Relaxed structures from a DFT study of interstitial Al in GeSe2 (I-42d)

They can include metastable forms and reference structures, such as a clean host or a free molecule. Learned potentials proposed many of the starting structures, and made any amorphous part.

A periodic cell (AlGe16Se32, charge +3), relaxed in r2SCAN+rVV10:
49
Lattice="-11.5864 0 0 0 -11.5864 0 -5.7932 -5.7932 9.6418" pbc="T T T"
Ge -5.82 -11.565 0.074
Ge -11.536 -5.806 0.083
Se -10.18 -10.201 1.234
Se -4.321 -10.145 1.2
Se -7.207 -7.186 1.224
Se -1.454 -7.222 1.208
Se -10.132 -4.274 1.191
Se -7.222 -1.514 1.175
Se -4.316 -4.391 1.337
Se -1.474 -1.419 1.337
Ge -11.587 -8.677 2.414
Ge -5.79 -8.702 2.4
Ge -11.578 -2.996 2.534
Ge -5.792 -2.801 2.53
Se -7.263 -10.16 3.548
Se -10.168 -13.045 3.639
Se -13.015 -10.113 3.626
Se -4.359 -7.27 3.619
Se -10.12 -7.219 3.566
Se -7.212 -4.329 3.628
Se -4.293 -12.993 3.675
Se -13.079 -4.394 3.678
Ge -8.681 -8.685 4.732
Ge -8.685 -14.479 4.817
Ge -2.905 -8.695 4.821
Ge -14.473 -14.479 4.905
Se -7.247 -13.011 6.007
Se -4.332 -10.17 6.006
Se -10.174 -10.084 5.964
Se -7.191 -7.284 5.964
Se -13.071 -7.24 6.027
Se -10.128 -4.374 5.986
Se -13.005 -13.046 6.078
Se -4.361 -4.319 6.078
Ge -8.782 -11.592 7.104
Ge -8.595 -5.783 7.097
Ge -14.471 -11.584 7.226
Ge -14.499 -5.795 7.234
Se -7.195 -10.119 8.302
Se -10.175 -7.262 8.297
Se -12.968 -15.969 8.399
Se -15.982 -13.001 8.412
Se -13.02 -10.122 8.427
Se -15.947 -7.25 8.443
Se -7.313 -15.936 8.453
Se -10.066 -13.025 8.456
Ge -11.604 -11.622 9.559
Al -8.688 -8.698 9.636
Ge -5.787 -5.753 9.565

A periodic cell (AlGe16Se32, charge +1), relaxed in r2SCAN+rVV10:
49
Lattice="-11.5864 0 0 0 -11.5864 0 -5.7932 -5.7932 9.6418" pbc="T T T"
Ge -5.813 -11.566 0.002
Ge -11.642 -11.361 0.554
Se -4.588 -4.239 0.908
Se -10.028 -9.514 1.091
Se -7.323 -7.266 1.14
Se -1.362 -6.977 1.089
Se -9.928 -4.455 1.207
Se -1.601 -2.217 1.192
Se -7.276 -1.456 1.183
Se -4.399 -10.143 1.257
Al -2.253 -4.57 1.358
Ge -5.84 -8.649 2.389
Ge -11.471 -8.466 2.546
Ge -11.451 -3.091 2.458
Ge -5.86 -2.822 2.467
Se -13.029 -10.005 3.451
Se -4.371 -7.155 3.525
Se -10.111 -13.099 3.565
Se -4.264 -13.107 3.581
Se -7.193 -4.389 3.61
Se -7.294 -10.014 3.655
Se -12.974 -4.594 3.763
Se -10.195 -7.048 3.933
Ge -2.921 -8.614 4.729
Ge -2.922 -3.021 4.845
Ge -8.644 -2.932 4.813
Ge -8.67 -8.571 4.938
Se -13.016 -13.047 5.829
Se -4.364 -10.143 5.822
Se -7.209 -12.992 5.906
Se -10.131 -10.111 6.048
Se -13.142 -7.315 6.117
Se -4.377 -4.371 6.097
Se -10.044 -4.316 6.094
Se -7.193 -7.217 6.182
Ge -14.468 -11.568 6.984
Ge -8.732 -11.676 7.123
Ge -14.586 -5.856 7.377
Ge -8.558 -5.667 7.394
Se -15.886 -13.053 8.17
Se -13.03 -10.2 8.272
Se -13.021 -15.948 8.383
Se -10.093 -13.15 8.4
Se -7.286 -10.214 8.415
Se -7.132 -15.799 8.51
Se -10.08 -7.157 8.47
Se -16.007 -7.043 8.75
Ge -11.702 -11.776 9.44
Ge -17.12 -11.546 9.458

A periodic cell (AlGe16Se32, charge -1), relaxed in r2SCAN+rVV10:
49
Lattice="-11.5864 0 0 0 -11.5864 0 -5.7932 -5.7932 9.6418" pbc="T T T"
Ge -5.822 -5.822 0.05
Ge -5.815 -11.56 0.082
Ge -11.307 -6.054 0.615
Se -9.681 -3.789 0.692
Se -1.726 -7.728 1.073
Se -1.427 -1.375 1.124
Se -10.265 -10.179 1.228
Se -4.34 -10.042 1.192
Se -7.318 -1.458 1.164
Se -7.257 -7.235 1.292
Se -4.424 -4.362 1.272
Ge -11.819 -8.815 2.433
Ge -5.859 -2.849 2.432
Ge -5.811 -8.699 2.482
Ge -10.591 -4.081 3.098
Se -13.118 -4.36 3.183
Se -10.234 -13.213 3.638
Se -4.34 -13.006 3.556
Se -7.331 -10.154 3.587
Se -10.31 -7.32 3.553
Se -4.385 -7.322 3.775
Se -7.25 -4.218 3.785
Se -12.994 -10.29 3.861
Ge -2.758 -2.934 4.573
Ge -8.832 -8.732 4.761
Ge -14.514 -8.814 4.907
Ge -8.655 -14.242 4.973
Se -12.999 -13.1 5.904
Se -7.417 -7.224 5.897
Se -4.232 -4.296 5.871
Se -10.2 -10.143 6.106
Se -13.052 -7.355 6.13
Se -10.186 -4.144 6.136
Se -7.195 -12.861 6.192
Se -4.348 -10.212 6.157
Ge -14.416 -5.725 7.122
Ge -8.828 -5.778 7.174
Ge -14.514 -11.817 7.264
Ge -8.708 -11.456 7.366
Se -4.92 -6.812 7.967
Se -12.921 -10.315 8.246
Se -7.581 -15.727 8.35
Se -10.243 -7.199 8.424
Se -13.112 -15.936 8.506
Se -10.064 -13.003 8.534
Se -6.805 -10.43 8.495
Se -15.822 -13.214 8.573
Ge -6.107 -17.057 9.6
Al -5.761 -8.519 9.554

A periodic cell (AlGe16Se32, charge -3), relaxed in r2SCAN+rVV10:
49
Lattice="-11.5864 0 0 0 -11.5864 0 -5.7932 -5.7932 9.6418" pbc="T T T"
Al -11.216 -2.782 0.044
Ge -5.811 -11.546 0.202
Ge -11.232 -5.939 0.491
Se -1.661 -7.519 0.993
Se -4.542 -4.469 1.031
Se -9.367 -3.827 0.973
Se -7.443 -1.614 0.999
Se -10.202 -10.029 1.179
Se -1.144 -1.402 1.225
Se -4.328 -9.955 1.261
Se -7.406 -7.176 1.478
Ge -5.969 -3.001 2.303
Ge -11.806 -8.7 2.369
Ge -5.86 -8.662 2.507
Se -13.102 -4.358 3.133
Se -4.423 -13.09 3.315
Ge -10.525 -4.103 3.261
Se -10.274 -7.294 3.564
Se -13.071 -10.216 3.665
Se -7.302 -10.148 3.658
Se -10.195 -13.231 3.766
Se -4.41 -7.245 3.751
Se -7.205 -4.227 3.904
Ge -2.839 -2.946 4.431
Ge -8.905 -8.803 4.839
Ge -2.919 -8.744 4.831
Ge -8.573 -14.172 5.123
Se -13.104 -13.032 5.675
Se -4.205 -4.313 5.84
Se -7.42 -7.278 5.926
Se -10.338 -10.156 6.026
Se -4.375 -10.134 6.047
Se -13.009 -7.343 6.088
Se -10.1 -4.186 6.198
Se -7.366 -12.747 6.459
Ge -14.579 -11.796 7.114
Ge -14.332 -5.678 7.111
Ge -8.77 -5.833 7.255
Ge -9.056 -11.473 7.813
Se -16.312 -6.876 8.037
Se -13.006 -10.361 8.173
Se -10.666 -13.373 8.285
Se -12.991 -15.889 8.446
Se -7.471 -15.783 8.38
Se -15.814 -13.207 8.455
Se -10.178 -7.189 8.544
Se -6.619 -10.213 8.584
Ge -5.96 -17.091 9.607
Ge -11.8 -11.828 9.587

A periodic cell (AlGe16Se32, charge -2, atomic moments summing to 0.7 μB), relaxed in r2SCAN+rVV10:
49
Lattice="-11.5864 0 0 0 -11.5864 0 -5.7932 -5.7932 9.6418" pbc="T T T"
Ge -6.013 -5.987 0.004
Ge -5.836 -11.579 0.11
Al -11.308 -2.802 0.121
Ge -11.235 -5.932 0.16
Se -1.57 -7.385 1.012
Se -9.592 -4.081 1.018
Se -10.131 -9.987 1.117
Se -4.511 -4.447 1.07
Se -7.372 -1.514 1.137
Se -4.439 -10.083 1.324
Se -1.133 -1.35 1.292
Se -7.444 -7.175 1.477
Ge -11.729 -8.683 2.321
Ge -5.908 -2.979 2.357
Ge -5.923 -8.668 2.521
Se -13.192 -4.359 3.07
Se -4.393 -13.098 3.44
Ge -10.648 -4.192 3.389
Se -13.089 -10.174 3.539
Se -10.268 -7.296 3.594
Se -10.236 -13.311 3.692
Se -7.3 -10.152 3.741
Se -4.415 -7.243 3.688
Se -7.225 -4.227 3.872
Ge -2.79 -2.946 4.502
Ge -2.897 -8.71 4.771
Ge -8.911 -8.804 4.884
Ge -8.59 -14.184 5.09
Se -12.986 -13.016 5.677
Se -4.185 -4.323 5.88
Se -4.331 -10.15 5.95
Se -7.441 -7.258 5.968
Se -10.347 -10.152 6.082
Se -12.983 -7.37 6.072
Se -10.103 -4.113 6.282
Se -7.377 -12.729 6.398
Ge -14.482 -11.734 7.039
Ge -14.333 -5.734 7.12
Ge -8.77 -5.795 7.288
Ge -9.048 -11.511 7.803
Se -16.274 -6.952 8.08
Se -15.775 -13.204 8.3
Se -13.048 -10.306 8.27
Se -12.99 -15.897 8.435
Se -7.437 -15.786 8.413
Se -10.665 -13.358 8.371
Se -6.665 -10.123 8.421
Se -10.168 -7.223 8.54
Ge -5.904 -17.099 9.603

A periodic cell (AlGe16Se32, atomic moments summing to 0.7 μB), relaxed in r2SCAN+rVV10:
49
Lattice="-11.5864 0 0 0 -11.5864 0 -5.7932 -5.7932 9.6418" pbc="T T T"
Ge -11.728 -11.343 0.585
Se -4.555 -4.191 0.8
Se -10.049 -9.523 1.063
Se -1.295 -6.963 1.066
Se -7.243 -1.446 1.093
Se -4.404 -10.144 1.23
Se -7.279 -7.249 1.169
Se -9.832 -4.467 1.23
Se -1.445 -2.286 1.348
Al -2.229 -4.545 1.403
Ge -5.84 -8.688 2.416
Ge -5.845 -2.832 2.38
Ge -11.473 -8.456 2.524
Ge -11.336 -3.189 2.765
Se -9.911 -12.892 3.467
Se -13.017 -9.994 3.468
Se -4.371 -7.173 3.515
Se -4.294 -13.141 3.568
Se -7.33 -10.063 3.635
Se -7.185 -4.32 3.595
Se -13.39 -4.871 3.785
Se -10.217 -7.053 3.942
Ge -2.926 -8.62 4.748
Ge -8.583 -14.332 4.757
Ge -3.04 -3.134 4.835
Ge -8.673 -8.578 4.911
Se -13.045 -13.169 5.755
Se -4.352 -10.208 5.777
Se -10.021 -4.219 5.939
Se -7.116 -12.978 6.018
Se -10.084 -10.096 6.096
Se -7.21 -7.174 6.118
Se -4.504 -4.334 6.237
Se -13.223 -7.372 6.253
Ge -14.441 -11.647 6.928
Ge -8.658 -11.641 7.174
Ge -8.597 -5.604 7.293
Ge -14.681 -5.847 7.436
Se -15.865 -13.057 8.172
Se -13.009 -10.26 8.202
Se -10.112 -7.12 8.335
Se -13.075 -15.931 8.387
Se -10.048 -13.147 8.403
Se -7.24 -15.773 8.519
Se -7.251 -10.165 8.482
Se -16.087 -7.043 8.823
Ge -11.672 -11.785 9.427
Ge -17.021 -11.489 9.491
Ge -11.591 -5.75 9.571

A periodic cell (AlGe16Se32, charge +2, atomic moments summing to 0.6 μB), relaxed in r2SCAN+rVV10:
49
Lattice="-11.5864 0 0 0 -11.5864 0 -5.7932 -5.7932 9.6418" pbc="T T T"
Al -2.923 -2.939 0.014
Ge -5.8 -0.031 0.047
Ge -11.458 -11.46 0.075
Ge -11.555 -5.768 0.063
Se -9.97 -9.875 1.112
Se -4.346 -10.186 1.209
Se -7.356 -7.393 1.151
Se -1.437 -7.171 1.235
Se -10.167 -4.25 1.195
Se -7.212 -1.524 1.19
Se -4.322 -4.405 1.338
Se -1.554 -1.467 1.319
Ge -5.856 -8.759 2.389
Ge -11.5 -8.609 2.385
Ge -11.653 -2.977 2.516
Ge -5.768 -2.822 2.528
Se -12.962 -10.108 3.501
Se -4.375 -7.288 3.516
Se -10.182 -13.047 3.592
Se -7.217 -4.348 3.6
Se -7.25 -10.189 3.663
Se -10.127 -7.183 3.685
Se -4.348 -12.998 3.754
Se -13.051 -4.402 3.762
Ge -2.872 -8.701 4.705
Ge -8.678 -8.683 4.798
Ge -8.701 -2.903 4.777
Ge -14.482 -14.484 4.928
Se -4.295 -10.134 5.937
Se -13.064 -7.233 5.916
Se -7.299 -13.008 5.989
Se -10.204 -10.075 6.008
Se -7.16 -7.29 6.007
Se -10.089 -4.382 6.012
Se -13.013 -13.036 6.088
Se -4.353 -4.319 6.122
Ge -8.846 -11.629 7.136
Ge -14.467 -11.541 7.204
Ge -14.493 -5.849 7.211
Ge -8.524 -5.751 7.152
Se -12.926 -16.031 8.339
Se -16.028 -12.941 8.337
Se -7.236 -10.136 8.281
Se -10.15 -7.274 8.272
Se -7.24 -15.905 8.475
Se -10.109 -13.065 8.484
Se -13.053 -10.135 8.479
Se -15.908 -7.225 8.49
Ge -11.691 -11.696 9.641

A periodic cell (AlGe16Se32, charge +1), relaxed in r2SCAN+rVV10:
49
Lattice="-11.5864 0 0 0 -11.5864 0 -5.7932 -5.7932 9.6418" pbc="T T T"
Ge -11.537 -5.744 0.025
Ge -5.824 -0.05 0.008
Ge -5.984 -5.965 0.224
Ge -11.398 -11.403 0.273
Se -9.73 -9.702 1.095
Se -7.639 -7.646 1.076
Se -4.442 -10.189 1.223
Se -1.345 -7.189 1.23
Se -10.171 -4.231 1.185
Se -7.211 -1.543 1.17
Se -4.246 -4.329 1.301
Se -1.594 -1.49 1.293
Ge -6.023 -8.808 2.383
Ge -11.346 -8.559 2.389
Ge -11.686 -2.972 2.496
Ge -5.719 -2.818 2.489
Se -12.895 -10.078 3.384
Se -4.441 -7.319 3.39
Se -10.175 -13.048 3.548
Se -7.192 -4.354 3.536
Se -4.366 -12.99 3.786
Se -7.248 -10.233 3.825
Se -10.135 -7.143 3.841
Se -13.022 -4.405 3.803
Ge -2.879 -8.699 4.576
Ge -8.684 -2.909 4.728
Ge -14.485 -14.488 4.935
Ge -8.684 -8.686 4.896
Se -13.134 -7.212 5.831
Se -4.243 -10.15 5.855
Se -7.322 -13.012 5.965
Se -10.042 -4.376 6.006
Se -12.995 -13.053 6.086
Se -10.227 -10.072 6.091
Se -7.137 -7.298 6.082
Se -4.388 -4.29 6.132
Ge -8.904 -11.698 7.177
Ge -14.41 -11.504 7.186
Ge -14.568 -5.88 7.192
Ge -8.457 -5.688 7.194
Se -12.914 -16.086 8.231
Se -7.243 -10.171 8.234
Se -10.133 -7.229 8.224
Se -16.037 -12.893 8.25
Se -13.032 -10.162 8.52
Se -7.22 -15.878 8.566
Se -10.132 -13.071 8.581
Se -15.929 -7.203 8.55
Al -8.702 -8.714 9.569

A periodic cell (AlGe16Se32, charge -1), relaxed in r2SCAN+rVV10:
49
Lattice="-11.5864 0 0 0 -11.5864 0 -5.7932 -5.7932 9.6418" pbc="T T T"
Al -2.865 -5.71 0.035
Ge -11.469 -11.503 0.178
Ge -5.913 -0.131 0.209
Se -7.247 -7.451 0.896
Se -10.046 -4.141 0.946
Se -4.434 -10.149 1.218
Se -1.271 -6.998 1.183
Se -4.555 -4.574 1.209
Se -1.358 -1.464 1.219
Se -10.081 -10.217 1.535
Se -7.326 -1.382 1.58
Ge -5.827 -8.657 2.382
Ge -11.545 -2.962 2.367
Ge -11.379 -8.908 3.226
Se -9.702 -6.66 3.276
Se -7.671 -4.963 3.322
Ge -6.037 -2.716 3.272
Se -13.405 -10.282 3.439
Se -4.026 -12.885 3.491
Se -4.407 -7.203 3.599
Se -13.029 -4.389 3.556
Se -7.346 -9.861 3.749
Se -10.069 -13.352 3.769
Ge -14.351 -14.405 4.764
Ge -3.014 -8.754 4.755
Ge -8.672 -8.134 4.793
Ge -8.761 -3.494 4.805
Se -7.032 -13.731 5.634
Se -10.404 -9.51 5.626
Se -13.106 -7.316 5.936
Se -4.239 -4.241 5.997
Se -12.902 -13.012 6.05
Se -4.418 -10.107 6.099
Ge -8.588 -11.466 6.28
Se -7.195 -7.145 6.341
Se -10.234 -4.477 6.355
Ge -14.472 -11.602 7.108
Ge -14.469 -5.801 7.162
Ge -8.71 -5.812 7.571
Se -9.942 -12.86 8.137
Se -15.945 -13.039 8.302
Se -7.257 -10.143 8.264
Se -13.003 -16.071 8.449
Se -13.069 -10.157 8.357
Se -15.965 -7.141 8.386
Se -7.285 -15.899 8.756
Se -10.118 -7.322 8.761
Ge -11.657 -11.697 9.437
Ge -17.239 -11.475 9.488

A periodic cell (AlGe16Se32, charge +2, atomic moments summing to 0.6 μB), relaxed in r2SCAN+rVV10:
49
Lattice="-11.5864 0 0 0 -11.5864 0 -5.7932 -5.7932 9.6418" pbc="T T T"
Ge -5.852 -11.534 0.085
Se -4.329 -10.126 1.196
Se -1.437 -7.284 1.166
Se -10.077 -4.354 1.221
Se -7.249 -1.494 1.188
Se -10.237 -10.247 1.262
Se -7.173 -7.163 1.269
Se -4.343 -4.364 1.369
Se -1.463 -1.44 1.352
Ge -11.664 -8.709 2.421
Ge -5.77 -8.687 2.439
Ge -11.52 -3.066 2.491
Ge -5.8 -2.765 2.552
Se -10.152 -7.244 3.512
Se -10.175 -13.047 3.621
Se -7.248 -10.137 3.581
Se -13.071 -4.424 3.638
Se -4.278 -12.982 3.697
Se -13.053 -10.174 3.675
Se -4.343 -7.287 3.684
Se -7.192 -4.275 3.695
Ge -8.72 -8.667 4.72
Ge -14.437 -14.503 4.877
Ge -8.693 -14.422 4.857
Ge -14.513 -8.761 4.885
Se -10.237 -10.098 5.856
Se -7.236 -7.195 5.878
Se -12.957 -13.053 6.001
Se -4.33 -4.356 6.036
Se -10.143 -4.319 6.02
Se -7.285 -12.939 6.075
Se -4.328 -10.239 6.109
Se -13.075 -7.29 6.066
Ge -8.816 -11.465 7.137
Ge -8.624 -5.758 7.105
Ge -14.503 -5.817 7.244
Ge -14.427 -11.687 7.268
Se -7.344 -9.924 8.253
Se -10.23 -7.218 8.306
Se -13.013 -15.952 8.412
Se -7.309 -15.921 8.442
Se -12.998 -10.133 8.4
Se -15.958 -7.275 8.439
Se -15.67 -13.215 8.536
Se -10.056 -12.982 8.458
Ge -17.259 -11.695 9.562
Ge -11.596 -11.602 9.568
Al -8.762 -8.647 9.639
Ge -5.819 -5.783 9.555

A periodic cell (AlGe16Se32, charge +3), relaxed in HSE06:
49
Lattice="-11.5864 0 0 0 -11.5864 0 -5.7932 -5.7932 9.6418" pbc="T T T"
Ge -5.817 -11.58 0.088
Ge -11.551 -5.794 0.097
Se -10.21 -10.214 1.238
Se -4.326 -10.159 1.206
Se -7.176 -7.174 1.226
Se -1.458 -7.217 1.21
Se -10.144 -4.271 1.193
Se -7.218 -1.52 1.184
Se -4.326 -4.382 1.331
Se -1.461 -1.429 1.334
Ge -11.601 -8.678 2.406
Ge -5.778 -8.699 2.396
Ge -11.583 -2.998 2.535
Ge -5.782 -2.798 2.528
Se -10.167 -13.058 3.632
Se -13.02 -10.099 3.627
Se -7.256 -10.132 3.551
Se -4.35 -7.276 3.611
Se -10.122 -7.242 3.555
Se -7.205 -4.31 3.631
Se -4.279 -13.001 3.664
Se -13.087 -4.381 3.674
Ge -8.686 -8.686 4.738
Ge -8.688 -14.479 4.819
Ge -2.905 -8.692 4.825
Ge -14.479 -14.482 4.907
Se -7.259 -13.009 6.008
Se -4.324 -10.164 6.011
Se -10.171 -10.078 5.971
Se -7.196 -7.302 5.972
Se -13.073 -7.246 6.033
Se -10.114 -4.379 5.993
Se -13.025 -13.05 6.082
Se -4.348 -4.328 6.081
Ge -8.782 -11.585 7.099
Ge -8.591 -5.795 7.093
Ge -14.471 -11.573 7.225
Ge -14.498 -5.805 7.233
Se -7.208 -10.129 8.306
Se -10.165 -7.248 8.303
Se -12.958 -16.002 8.396
Se -7.316 -15.95 8.442
Se -15.992 -12.961 8.413
Se -13.01 -10.126 8.419
Se -15.953 -7.243 8.439
Se -10.058 -13.009 8.451
Ge -11.592 -11.613 9.546
Al -8.689 -8.695 9.637
Ge -5.798 -5.76 9.554

A periodic cell (AlGe16Se32, charge +2, net moment 1 μB), relaxed in HSE06:
49
Lattice="-11.5864 0 0 0 -11.5864 0 -5.7932 -5.7932 9.6418" pbc="T T T"
Al -2.952 -2.977 0.03
Ge -5.807 -11.624 0.082
Ge -11.445 -11.432 0.111
Ge -11.57 -5.773 0.068
Se -9.956 -9.8 1.074
Se -4.343 -10.194 1.224
Se -7.252 -7.275 1.192
Se -1.427 -7.177 1.242
Se -10.192 -4.26 1.187
Se -7.236 -1.535 1.186
Se -4.399 -4.448 1.332
Se -1.605 -1.546 1.342
Ge -5.797 -8.724 2.394
Ge -11.478 -8.599 2.377
Ge -11.695 -3.015 2.502
Ge -5.82 -2.832 2.532
Se -12.943 -10.089 3.492
Se -4.325 -7.296 3.549
Se -10.228 -13.096 3.588
Se -7.233 -10.123 3.631
Se -7.248 -4.33 3.634
Se -4.358 -13.046 3.726
Se -10.126 -7.174 3.688
Se -13.065 -4.424 3.772
Ge -14.417 -8.701 4.726
Ge -8.675 -8.658 4.789
Ge -8.742 -2.908 4.801
Ge -14.496 -14.512 4.914
Se -4.282 -10.119 5.929
Se -7.317 -13.001 5.96
Se -10.185 -10.081 5.968
Se -13.034 -7.256 5.955
Se -7.177 -7.311 6.04
Se -10.086 -4.407 6.043
Se -13.055 -13.034 6.057
Se -4.332 -4.343 6.119
Ge -8.829 -11.612 7.099
Ge -14.492 -11.546 7.183
Ge -14.475 -5.858 7.216
Ge -8.506 -5.75 7.181
Se -16.035 -12.919 8.336
Se -7.26 -10.156 8.285
Se -10.142 -7.252 8.307
Se -12.911 -16.054 8.354
Se -13.041 -10.149 8.44
Se -7.213 -15.897 8.451
Se -10.096 -13.038 8.463
Se -15.895 -7.188 8.498
Ge -11.66 -11.674 9.562

A periodic cell (AlGe16Se32, charge +1), relaxed in HSE06:
49
Lattice="-11.5864 0 0 0 -11.5864 0 -5.7932 -5.7932 9.6418" pbc="T T T"
Ge -5.809 -11.561 0.005
Ge -11.66 -11.36 0.538
Se -4.593 -4.234 0.902
Se -10.08 -9.492 1.045
Se -7.297 -7.274 1.142
Se -1.361 -6.973 1.099
Se -9.955 -4.47 1.203
Se -1.583 -2.249 1.167
Se -7.255 -1.461 1.178
Se -4.404 -10.136 1.256
Al -2.253 -4.58 1.374
Ge -5.828 -8.652 2.401
Ge -11.485 -8.461 2.54
Ge -11.453 -3.111 2.457
Ge -5.853 -2.823 2.465
Se -13.032 -9.99 3.447
Se -4.352 -7.175 3.526
Se -10.133 -13.117 3.575
Se -4.251 -13.125 3.581
Se -7.197 -4.372 3.605
Se -7.291 -9.997 3.668
Se -12.962 -4.575 3.77
Se -10.212 -7.06 3.936
Ge -2.913 -8.622 4.736
Ge -8.651 -2.93 4.807
Ge -8.678 -8.564 4.941
Ge -14.493 -3.015 4.852
Se -13.016 -13.042 5.837
Se -4.342 -10.171 5.805
Se -7.231 -12.98 5.888
Se -10.125 -10.101 6.056
Se -13.153 -7.308 6.122
Se -4.351 -4.356 6.107
Se -10.039 -4.322 6.082
Se -7.213 -7.216 6.189
Ge -14.465 -11.578 6.994
Ge -8.728 -11.665 7.122
Ge -14.579 -5.847 7.384
Ge -8.568 -5.664 7.387
Se -15.891 -13.041 8.181
Se -13.016 -10.222 8.274
Se -13.017 -15.956 8.387
Se -10.07 -13.136 8.409
Se -7.302 -10.222 8.425
Se -7.128 -15.808 8.487
Se -10.082 -7.139 8.475
Se -16.002 -7.025 8.76
Ge -11.685 -11.778 9.444
Ge -17.147 -11.549 9.459

A periodic cell (AlGe16Se32, net moment 1 μB), relaxed in HSE06:
49
Lattice="-11.5864 0 0 0 -11.5864 0 -5.7932 -5.7932 9.6418" pbc="T T T"
Ge -11.755 -11.319 0.577
Se -4.561 -4.186 0.804
Se -10.093 -9.501 1.041
Se -1.294 -6.947 1.069
Se -7.244 -1.45 1.103
Se -4.413 -10.147 1.238
Se -7.257 -7.242 1.164
Se -9.834 -4.482 1.186
Se -1.405 -2.324 1.347
Al -2.228 -4.558 1.438
Ge -5.831 -8.676 2.41
Ge -5.848 -2.829 2.382
Ge -11.484 -8.435 2.521
Ge -11.312 -3.249 2.746
Se -9.935 -12.948 3.468
Se -13.019 -9.965 3.457
Se -4.351 -7.193 3.52
Se -4.281 -13.172 3.569
Se -7.334 -10.018 3.633
Se -7.189 -4.312 3.591
Se -13.385 -4.863 3.815
Se -10.227 -7.058 3.949
Ge -8.586 -14.352 4.761
Ge -2.922 -8.629 4.76
Ge -8.678 -8.561 4.925
Ge -3.027 -3.132 4.856
Se -13.05 -13.166 5.762
Se -4.338 -10.226 5.771
Se -10.018 -4.233 5.933
Se -7.131 -12.961 5.983
Se -10.085 -10.088 6.088
Se -7.225 -7.17 6.137
Se -13.238 -7.378 6.268
Se -4.492 -4.316 6.254
Ge -14.442 -11.655 6.93
Ge -8.655 -11.628 7.153
Ge -8.605 -5.598 7.29
Ge -14.678 -5.838 7.433
Se -15.885 -13.047 8.16
Se -12.989 -10.29 8.196
Se -13.068 -15.953 8.387
Se -10.02 -13.125 8.399
Se -10.111 -7.094 8.352
Se -7.227 -15.778 8.489
Se -7.267 -10.181 8.482
Se -16.08 -7 8.842
Ge -11.645 -11.785 9.43
Ge -17.047 -11.489 9.474
Ge -11.6 -17.339 9.589

A periodic cell (AlGe16Se32, charge -1), relaxed in HSE06:
49
Lattice="-11.5864 0 0 0 -11.5864 0 -5.7932 -5.7932 9.6418" pbc="T T T"
Ge -5.824 -11.56 0.063
Ge -5.821 -5.82 0.052
Ge -11.298 -6.062 0.631
Se -9.687 -3.775 0.676
Se -1.702 -7.736 1.072
Se -1.414 -1.355 1.104
Se -10.263 -10.168 1.232
Se -4.372 -10.05 1.192
Se -7.292 -1.453 1.174
Se -7.255 -7.254 1.266
Se -4.434 -4.357 1.268
Ge -11.812 -8.825 2.441
Ge -5.85 -2.852 2.437
Ge -5.825 -8.697 2.475
Se -13.11 -4.33 3.149
Ge -10.578 -4.101 3.078
Se -10.259 -13.249 3.646
Se -4.332 -13.032 3.572
Se -7.342 -10.143 3.579
Se -10.314 -7.334 3.564
Se -4.378 -7.345 3.758
Se -7.259 -4.195 3.778
Se -12.986 -10.281 3.882
Ge -14.326 -2.934 4.57
Ge -8.828 -8.722 4.76
Ge -14.526 -8.828 4.911
Ge -8.661 -14.244 4.974
Se -13.025 -13.073 5.908
Se -7.439 -7.207 5.91
Se -4.21 -4.315 5.853
Se -10.16 -10.13 6.128
Se -13.081 -7.383 6.143
Se -10.175 -4.13 6.138
Se -7.197 -12.849 6.172
Se -4.356 -10.207 6.175
Ge -14.431 -5.748 7.121
Ge -8.835 -5.761 7.183
Ge -14.52 -11.797 7.276
Ge -8.682 -11.46 7.372
Se -4.935 -6.795 7.949
Se -7.574 -15.735 8.344
Se -12.928 -10.317 8.258
Se -10.25 -7.191 8.409
Se -13.145 -15.961 8.517
Se -6.796 -10.473 8.515
Se -15.817 -13.201 8.58
Se -10.041 -12.975 8.559
Al -5.77 -8.522 9.545
Ge -6.09 -17.044 9.59

A periodic cell (AlGe16Se32, charge -2, net moment 1 μB), relaxed in HSE06:
49
Lattice="-11.5864 0 0 0 -11.5864 0 -5.7932 -5.7932 9.6418" pbc="T T T"
Ge -5.848 -11.601 0.098
Al -11.272 -2.804 0.114
Ge -11.187 -5.923 0.16
Se -1.52 -7.354 1.016
Se -9.575 -4.073 1.043
Se -10.142 -9.989 1.13
Se -4.55 -4.441 1.058
Se -7.352 -1.496 1.171
Se -1.124 -1.347 1.248
Se -4.491 -10.112 1.327
Se -7.435 -7.174 1.485
Ge -11.714 -8.671 2.327
Ge -5.91 -2.981 2.372
Ge -5.943 -8.675 2.526
Se -13.184 -4.331 3.054
Se -4.386 -13.119 3.442
Ge -10.644 -4.178 3.389
Se -13.086 -10.162 3.524
Se -10.262 -7.302 3.605
Se -10.221 -13.316 3.704
Se -4.402 -7.264 3.651
Se -7.314 -10.133 3.76
Se -7.218 -4.209 3.897
Ge -2.782 -2.948 4.491
Ge -2.904 -8.726 4.744
Ge -8.919 -8.793 4.898
Ge -8.599 -14.189 5.109
Se -12.998 -13.029 5.674
Se -4.31 -10.17 5.926
Se -4.17 -4.325 5.865
Se -10.349 -10.171 6.046
Se -7.473 -7.25 6.001
Se -13.018 -7.368 6.051
Se -10.102 -4.121 6.29
Se -7.41 -12.748 6.433
Ge -14.475 -11.744 7.03
Ge -14.346 -5.744 7.097
Ge -8.775 -5.774 7.304
Ge -9.069 -11.499 7.824
Se -16.263 -6.915 8.083
Se -15.782 -13.195 8.276
Se -13.06 -10.322 8.268
Se -13.021 -15.943 8.446
Se -7.424 -15.778 8.412
Se -10.689 -13.348 8.362
Se -6.604 -10.134 8.439
Se -10.163 -7.213 8.547
Ge -5.9 -17.083 9.601
Ge -11.818 -11.791 9.636
